Computed properties of Tl2CaPbBr6 (Fm-3m)

This crystal was built from Cs2CaPbBr6 (Fm-3m) by replacing Cs by Tl.

Method
HSE06: hybrid DFT (VASP), gave the structure
r2SCAN: meta-GGA DFT (VASP), relaxed for itself
PET-OMAD-S: machine-learned potential, relaxed for itself

Computing times, on virtual CPUs of a shared Intel Xeon server
Method | k-points | One run
HSE06 (VASP) | 2×2×2 | not given
r2SCAN (VASP) | 4×4×4 | not given
rSCAN (GPAW) | 4×4×4 | 7.3 min on 4 CPUs
TASK (GPAW) | 4×4×4 | 4.7 min on 2 CPUs
B3LYP (VASP) | 2×2×2 | not given
PET-OMAD-S | n/a | under 1 s on 1 CPU
One run is the wall time to compute the 10-atom cell from scratch, at fixed geometry with those k-points, plus any analysis of its bands, orbitals and charges, which differs between methods. Semilocal runs correct the energies, forces and stresses of HSE06 (VASP) and B3LYP (VASP) for a coarse k-mesh, and a single run's time leaves them out.

A machine-learned potential finds that this structure, once disturbed, distorts and gains at least 78 meV per atom. Spin-orbit coupling is left out of the properties listed below, though the crystal holds Pb and Tl. The formation energy's elemental references include the Br2 molecule. The HSE06 k-mesh is coarse, which can put its gap about 0.05 eV off.

Structure
data_Tl2CaPbBr6
_symmetry_space_group_name_H-M 'Fm-3m'
_symmetry_Int_Tables_number 225
_cell_length_a 11.614
_cell_length_b 11.614
_cell_length_c 11.614
_cell_angle_alpha 90
_cell_angle_beta 90
_cell_angle_gamma 90
loop_
_atom_site_label
_atom_site_fract_x
_atom_site_fract_y
_atom_site_fract_z
Ca1 0 0 0
Br1 0 0 0.245
Tl1 0.25 0.25 0.25
Pb1 0 0 0.5

Stability
At 0 K, PET-OMAD-S finds it unstable, with imaginary vibration at the zone centre (down to 52i cm⁻¹).

Properties
Property | HSE06 | r2SCAN | PET-OMAD-S
Band gap (eV) | 3.85 | 3.30 | n/a
Formation energy (eV/atom) | −1.319 | −1.429 | −1.204
Volume per atom (Å³) | 39.17 | 38.38 | 37.02
Harmonic-mean electron mass (m_e) | 0.548 | 0.547 | n/a
Harmonic-mean hole mass (m_e) | 1.08 | 1.04 | n/a

In HSE06 the gap is indirect; the valence edge is mainly Br p and Pb s; the conduction edge is mainly Tl p. TASK in the program GPAW disagrees on the band gap, giving 4.83 eV.